Relaxed structures: VAl3

The amount of W in VAl3 was varied, by putting it in place of one Al atom (site 2 of 2) in cells of 36, 20 and 8 atoms. In each cell the atoms and the lattice relaxed.

VAl3 (I4/mmm), relaxed in WC (GPAW):
{"group": "I4/mmm", "cell": {"a": 3.747, "c": 8.266}, "sites": [["Al", "2b", 0, 0, 0.5], ["Al", "4d", 0, 0.5, 0.25], ["V", "2a", 0, 0, 0]]}

VAl3 (I4/mmm), relaxed in rMS-RPBEl (VASP):
{"group": "I4/mmm", "cell": {"a": 3.778, "c": 8.306}, "sites": [["Al", "2b", 0, 0, 0.5], ["Al", "4d", 0, 0.5, 0.25], ["V", "2a", 0, 0, 0]]}

VAl3 (I4/mmm), relaxed in MS2 (GPAW):
{"group": "I4/mmm", "cell": {"a": 3.753, "c": 8.276}, "sites": [["Al", "2b", 0, 0, 0.5], ["Al", "4d", 0, 0.5, 0.25], ["V", "2a", 0, 0, 0]]}

VAl3 (I4/mmm), relaxed in sX-LDA (VASP):
{"group": "I4/mmm", "cell": {"a": 3.698, "c": 8.168}, "sites": [["Al", "2b", 0, 0, 0.5], ["Al", "4d", 0, 0.5, 0.25], ["V", "2a", 0, 0, 0]]}

W substituting for Al (site 2 of 2) in VAl3 (I4/mmm), 3.7% W, relaxed in r2SCAN (our DFT code):
{"group": "I-4m2", "cell": {"a": 11.301, "c": 8.197}, "sites": [["Al", "2b", 0, 0, 0.5], ["Al", "2d", 0, 0.5, 0.75], ["Al", "8g", 0.1671, 0.1671, 0], ["Al", "8h", 0.1663, 0.3337, 0.75], ["Al", "8h", 0.1682, 0.3318, 0.25], ["Al", "8i", 0, 0.1649, 0.2518], ["Al", "8i", 0, 0.1671, 0.7493], ["Al", "8i", 0, 0.3331, 0.4941], ["V", "2a", 0, 0, 0], ["V", "8g", 0.1659, 0.1659, 0.5], ["V", "8i", 0, 0.3351, 0.0068], ["W", "2c", 0, 0.5, 0.25]]}

W substituting for Al (site 2 of 2) in VAl3 (I4/mmm), 3.7% W, relaxed in PBEsol (our DFT code):
{"group": "I-4m2", "cell": {"a": 11.28, "c": 8.199}, "sites": [["Al", "2a", 0, 0, 0], ["Al", "2d", 0, 0.5, 0.75], ["Al", "8g", 0.1662, 0.1662, 0], ["Al", "8g", 0.168, 0.168, 0.5], ["Al", "8h", 0.1671, 0.3329, 0.25], ["Al", "8i", 0, 0.1665, 0.7439], ["Al", "8i", 0, 0.3329, 0.9993], ["Al", "8i", 0, 0.3351, 0.502], ["V", "2c", 0, 0.5, 0.25], ["V", "8h", 0.1658, 0.3342, 0.75], ["V", "8i", 0, 0.1653, 0.2576], ["W", "2b", 0, 0, 0.5]]}

W substituting for Al (site 2 of 2) in VAl3 (I4/mmm), 3.7% W, relaxed in rMS-RPBEl (VASP):
{"group": "I-4m2", "cell": {"a": 11.392, "c": 8.257}, "sites": [["Al", "2a", 0, 0, 0], ["Al", "2d", 0, 0.5, 0.75], ["Al", "8g", 0.1663, 0.1663, 0], ["Al", "8g", 0.1678, 0.1678, 0.5], ["Al", "8h", 0.1672, 0.3328, 0.25], ["Al", "8i", 0, 0.1666, 0.7432], ["Al", "8i", 0, 0.3325, 0.9992], ["Al", "8i", 0, 0.3355, 0.5018], ["V", "2c", 0, 0.5, 0.25], ["V", "8h", 0.166, 0.334, 0.75], ["V", "8i", 0, 0.1644, 0.2578], ["W", "2b", 0, 0, 0.5]]}

W substituting for Al (site 2 of 2) in VAl3 (I4/mmm), 3.7% W, relaxed in HSE06 (our DFT code):
{"group": "I-4m2", "cell": {"a": 11.285, "c": 8.192}, "sites": [["Al", "2a", 0, 0, 0], ["Al", "2d", 0, 0.5, 0.75], ["Al", "8g", 0.1665, 0.1665, 0], ["Al", "8g", 0.1681, 0.1681, 0.5], ["Al", "8h", 0.1672, 0.3328, 0.25], ["Al", "8i", 0, 0.1673, 0.7435], ["Al", "8i", 0, 0.3327, 0.9989], ["Al", "8i", 0, 0.3357, 0.5015], ["V", "2c", 0, 0.5, 0.25], ["V", "8h", 0.1661, 0.3339, 0.75], ["V", "8i", 0, 0.1631, 0.258], ["W", "2b", 0, 0, 0.5]]}

W substituting for Al (site 2 of 2) in VAl3 (I4/mmm), 6.67% W, relaxed in r2SCAN (our DFT code):
{"group": "I-4", "cell": {"a": 8.467, "c": 8.153}, "sites": [["Al", "2b", 0, 0, 0.5], ["Al", "2c", 0, 0.5, 0.25], ["Al", "8g", 0.0977, 0.2019, 0.2485], ["Al", "8g", 0.1003, 0.198, 0.7506], ["Al", "8g", 0.1011, 0.7004, 0.995], ["V", "2a", 0, 0, 0], ["V", "8g", 0.099, 0.6947, 0.5078], ["W", "2d", 0, 0.5, 0.75]]}

W substituting for Al (site 2 of 2) in VAl3 (I4/mmm), 6.67% W, relaxed in PBEsol (our DFT code):
{"group": "I-4", "cell": {"a": 8.448, "c": 8.159}, "sites": [["Al", "2b", 0, 0, 0.5], ["Al", "2c", 0, 0.5, 0.25], ["Al", "8g", 0.0976, 0.202, 0.2485], ["Al", "8g", 0.0999, 0.1984, 0.7505], ["Al", "8g", 0.1014, 0.7003, 0.9951], ["V", "2a", 0, 0, 0], ["V", "8g", 0.0992, 0.694, 0.5088], ["W", "2d", 0, 0.5, 0.75]]}

W substituting for Al (site 2 of 2) in VAl3 (I4/mmm), 6.67% W, relaxed in rMS-RPBEl (VASP):
{"group": "I-4", "cell": {"a": 8.532, "c": 8.21}, "sites": [["Al", "2b", 0, 0, 0.5], ["Al", "2c", 0, 0.5, 0.25], ["Al", "8g", 0.097, 0.2022, 0.2483], ["Al", "8g", 0.1002, 0.1988, 0.7508], ["Al", "8g", 0.1011, 0.7001, 0.9941], ["V", "2a", 0, 0, 0], ["V", "8g", 0.0981, 0.6948, 0.5088], ["W", "2d", 0, 0.5, 0.75]]}

W substituting for Al (site 2 of 2) in VAl3 (I4/mmm), 6.67% W, relaxed in HSE06 (our DFT code):
{"group": "I-4", "cell": {"a": 8.46, "c": 8.14}, "sites": [["Al", "2b", 0, 0, 0.5], ["Al", "2c", 0, 0.5, 0.25], ["Al", "8g", 0.0968, 0.202, 0.2484], ["Al", "8g", 0.1005, 0.1985, 0.7512], ["Al", "8g", 0.1012, 0.7006, 0.9941], ["V", "2a", 0, 0, 0], ["V", "8g", 0.0982, 0.6936, 0.5084], ["W", "2d", 0, 0.5, 0.75]]}

W substituting for Al (site 2 of 2) in VAl3 (I4/mmm), 16.7% W, relaxed in r2SCAN (our DFT code):
8
Lattice="-1.9154 -1.9154 4.0077 1.9154 1.9154 4.0077 -3.8254 3.8254 0" pbc="T T T"
V -0.014 0.014 0
Al -1.905 1.905 0
Al -1.914 -0.001 2.004
Al -3.827 1.911 2.004
W 0.001 1.914 2.004
Al -1.911 3.827 2.004
Al -0.008 0.008 4.008
V -1.898 1.898 4.008

W substituting for Al (site 2 of 2) in VAl3 (I4/mmm), 16.7% W, relaxed in PBEsol (our DFT code):
8
Lattice="-1.9085 -1.9085 4.0092 1.9085 1.9085 4.0092 -3.8117 3.8117 0" pbc="T T T"
V -0.013 0.013 0
Al -1.893 1.893 0
Al -1.907 -0.001 2.005
Al -3.813 1.905 2.005
W 0.001 1.907 2.005
Al -1.905 3.813 2.005
Al -0.013 0.013 4.009
V -1.893 1.893 4.009

W substituting for Al (site 2 of 2) in VAl3 (I4/mmm), 16.7% W, relaxed in WC (GPAW):
8
Lattice="-1.9121 -1.9121 4.0218 1.9121 1.9121 4.0218 -3.8199 3.8199 0" pbc="T T T"
V -0.012 0.012 0
Al -1.895 1.895 0
Al -1.911 -0.001 2.011
Al -3.821 1.909 2.011
W 0.001 1.911 2.011
Al -1.909 3.821 2.011
Al -0.014 0.014 4.022
V -1.898 1.898 4.022

W substituting for Al (site 2 of 2) in VAl3 (I4/mmm), 16.7% W, relaxed in rMS-RPBEl (VASP):
8
Lattice="-1.9275 -1.9275 4.0231 1.9275 1.9275 4.0231 -3.8492 3.8492 0" pbc="T T T"
V -0.012 0.012 0
Al -1.91 1.91 0
Al -1.926 -0.001 2.012
Al -3.851 1.923 2.012
W 0.001 1.926 2.012
Al -1.923 3.851 2.012
Al -0.014 0.014 4.023
V -1.913 1.913 4.023

W substituting for Al (site 2 of 2) in VAl3 (I4/mmm), 16.7% W, relaxed in MS2 (GPAW):
8
Lattice="-1.9151 -1.9151 4.0147 1.9151 1.9151 4.0147 -3.833 3.833 0" pbc="T T T"
V -0.012 0.012 0
Al -1.902 1.902 0
Al -1.916 0.001 2.007
Al -3.832 1.917 2.007
W -0.001 1.916 2.007
Al -1.917 3.832 2.007
Al -0.014 0.014 4.015
V -1.904 1.904 4.015

W substituting for Al (site 2 of 2) in VAl3 (I4/mmm), 16.7% W, relaxed in HSE06 (our DFT code):
8
Lattice="-1.9166 -1.9166 3.9852 1.9166 1.9166 3.9852 -3.8302 3.8302 0" pbc="T T T"
V -0.023 0.023 0
Al -1.914 1.914 0
Al -1.916 -0.001 1.993
Al -3.831 1.914 1.993
W 0.001 1.916 1.993
Al -1.914 3.831 1.993
Al -0.002 0.002 3.985
V -1.892 1.892 3.985
